Relaxed structures from a DFT study of InAs (F-43m) with Tl on 6.25% of the In sites (1.1×10²¹ cm⁻³); periodic array of neutral dopants, at the undoped r2SCAN+rVV10 lattice

They can include metastable forms, forms that only their symmetry keeps from distorting, and reference structures, such as a clean host or a free molecule. Many lattices were held, and may come from another functional.

A doped cell (In15TlAs16), relaxed in r2SCAN on the undoped crystal's lattice:
{"group": "I-43m", "cell": {"a": 12.165}, "sites": [["As", "8c", 0.1273, 0.1273, 0.1273], ["As", "24g", 0.1246, 0.1246, 0.6253], ["In", "6b", 0, 0, 0.5], ["In", "24g", 0.0001, 0.2507, 0.2507], ["Tl", "2a", 0, 0, 0]]}
